Relaxed structures: CoCuAl

The amount of Zn in CoCuAl was varied, by putting it in place of one Al atom in cells of 24 and 12 atoms. In each cell the atoms and the lattice relaxed.

Zn substituting for Al in CoCuAl (F-43m), 12.5% Zn, spin-polarized, relaxed in r2SCAN (VASP) (doubtful: the cells may differ in a second way, such as a distortion that only some of them made, so their differences needn't come from the stated change):
{"group": "F-43m", "cell": {"a": 11.174}, "sites": [["Al", "4c", 0.25, 0.25, 0.25], ["Al", "24f", 0, 0, 0.2432], ["Co", "4a", 0, 0, 0], ["Co", "4b", 0, 0, 0.5], ["Co", "24g", 0.0055, 0.25, 0.25], ["Cu", "16e", 0.1209, 0.1209, 0.3791], ["Cu", "16e", 0.1273, 0.1273, 0.8727], ["Zn", "4d", 0.25, 0.25, 0.75]]}

Zn substituting for Al in CoCuAl (F-43m), 12.5% Zn, spin-polarized, relaxed in PBEsol (Quantum ESPRESSO):
{"group": "F-43m", "cell": {"a": 10.94}, "sites": [["Al", "4d", 0.25, 0.25, 0.75], ["Al", "24f", 0, 0, 0.2498], ["Co", "4a", 0, 0, 0], ["Co", "4b", 0, 0, 0.5], ["Co", "24g", 0.0004, 0.25, 0.75], ["Cu", "16e", 0.125, 0.125, 0.625], ["Cu", "16e", 0.1254, 0.1254, 0.1254], ["Zn", "4c", 0.25, 0.25, 0.25]]}
